Relaxed structures: Mg5Cd2O7

One point defect at a time was put into Mg5Cd2O7: O vacancy (site 3 of 4); O vacancy (site 4 of 4). The perfect cell has 42 atoms. Its lattice was held, and the atoms relaxed.

A neutral O vacancy (site 3 of 4) in Mg5Cd2O7 (C2/m), 42-atom cell, relaxed in PBEsol:
41
Lattice="3.9297 -2.1973 6.8261 -0.985 4.3947 6.8276 -4.9147 -6.592 0.0015" pbc="T T T"
O -3.045 -4.422 0.882
O -0.905 -2.173 2.033
O -3.687 -6.589 2.859
Mg -3.936 -4.477 2.9
Mg -1.969 -6.569 3.948
Mg -1.95 -2.181 3.922
O -2.147 -4.379 3.991
O -2.158 -0.016 4.016
Cd 0.051 -4.383 4.846
Cd 0.011 0.004 4.764
O 0.014 -2.19 4.92
O -0.03 2.192 4.851
Mg 2.011 -2.193 5.775
O -2.832 -6.564 5.949
Mg -2.929 -4.376 5.881
Mg -2.907 -0.023 5.913
O -2.826 -2.197 5.966
O -5.885 -2.2 6.824
Mg -1 -2.19 6.841
O -0.935 -0.027 6.845
Mg -0.989 2.239 6.841
Mg -0.997 -6.643 6.854
O -0.938 -4.362 6.853
O 0.882 2.227 7.7
Mg 0.967 -4.547 7.774
Mg -3.993 -2.196 7.778
Mg 0.964 0.15 7.753
Cd 2.318 -2.201 8.487
O -1.897 -6.62 8.834
Cd -1.974 -4.403 8.828
O -1.842 -2.193 8.829
Cd -1.971 0.011 8.839
O 0.211 -4.402 9.682
O 0.215 0.004 9.681
Mg 0.006 2.286 9.703
Mg -0.046 -2.2 9.87
Mg 1.985 -0.039 10.732
O 1.785 2.199 10.775
Cd -0.928 -4.413 11.666
O -1.034 -2.199 11.695
O 1.104 -0.03 12.785

A neutral O vacancy (site 4 of 4) in Mg5Cd2O7 (C2/m), 42-atom cell, relaxed in PBEsol:
{"group": "P-1", "cell": {"a": 8.177, "b": 8.179, "c": 8.222, "alpha": 68.98, "beta": 85.89, "gamma": 60.36}, "sites": [["Cd", "2i", 0.0172, 0.1806, 0.8857], ["Cd", "2i", 0.2952, 0.3957, 0.8372], ["Cd", "2i", 0.357, 0.9382, 0.4973], ["Mg", "1h", 0.5, 0.5, 0.5], ["Mg", "2i", 0.0709, 0.7882, 0.4913], ["Mg", "2i", 0.1141, 0.3141, 0.1725], ["Mg", "2i", 0.1837, 0.8135, 0.8169], ["Mg", "2i", 0.205, 0.3707, 0.4974], ["Mg", "2i", 0.2898, 0.8651, 0.1864], ["Mg", "2i", 0.3995, 0.462, 0.1656], ["Mg", "2i", 0.4475, 0.9693, 0.837], ["O", "2i", 0.0332, 0.5525, 0.6428], ["O", "2i", 0.0785, 0.0515, 0.3266], ["O", "2i", 0.1334, 0.5765, 0.0002], ["O", "2i", 0.1927, 0.094, 0.6749], ["O", "2i", 0.2543, 0.6208, 0.3378], ["O", "2i", 0.3021, 0.1123, 0.0251], ["O", "2i", 0.3383, 0.6601, 0.664], ["O", "2i", 0.3669, 0.2178, 0.31], ["O", "2i", 0.4141, 0.7163, 0.9926], ["O", "2i", 0.4649, 0.2398, 0.6609]]}
